Au3InSnBi (R3)

The starting structure is that of Au5Sn (R32), with 1/5 of the Au replaced by Bi and 1/5 of the Au replaced by In in one ordered arrangement.

How was it computed?
VASP relaxed the cell in r2SCAN, with PBE PAW potentials (In_d, Sn_d, Au, Bi_d), a 500 eV cutoff, Gaussian smearing of 0.1 eV. That geometry also served for the hybrid HSE06 (VASP). A copy was also relaxed with PBEsol (GPAW) and the machine-learned potential PET-OMAD-S.

Computing times, on virtual CPUs of a shared Intel Xeon server
Method | k-points | One run
r2SCAN (VASP) | 8×8×8 | not given
r2SCAN (GPAW) | 8×8×8 | 3.3 min on 8 CPUs
PBEsol (GPAW) | 8×8×8 | 3 min on 4 CPUs
OFR2 (VASP) | 8×8×8 | not given
r2SCAN+rVV10 (VASP) | 8×8×8 | not given
HSE06 (VASP) | 6×6×6 | not given
PET-OMAD-S | n/a | under 1 s on 1 CPU
One run is the wall time to compute the 6-atom cell from scratch, at fixed geometry with those k-points, plus any analysis of its bands, orbitals and charges, which differs between methods. HSE06 (VASP) takes its exact exchange from every second k-point along each axis.

HSE06 tends to make a metal's bands too wide and its moments too large, so a GGA is often nearer to measurement. The density of states is a broadened average over interpolated bands, and can be 20% or more from the value at the Fermi level itself.

What does the calculation predict?
Method | Formation energy (eV/atom) | Volume per atom (Å³) | Bulk modulus (GPa) | Density of states at E_F (states/eV per atom)
r2SCAN | −0.039 | 23.37 | n/a | 0.40
HSE06 | n/a | n/a | n/a | 0.27
PBEsol | −0.085 | 22.75 | n/a | 0.42
PET-OMAD-S | −0.067 | 22.53 | 84 | n/a

It has no band gap in r2SCAN. It has none in HSE06 either.

What is known of its stability?
At 0 K, PET-OMAD-S finds no imaginary vibration in a supercell of 48 atoms.

Where are the atoms?
The crystal is trigonal (R3). Its primitive cell in extended XYZ format, in Å:
6
Lattice="3.292 1.9006 3.7358 -3.292 1.9006 3.7358 0 -3.8013 3.7358" pbc="T T T"
In 0 0 4.23
Sn 0 0 10.72
Au -2.465 0.425 5.624
Au 1.601 1.922 5.624
Au 0.864 -2.347 5.624
Bi 0 0 7.403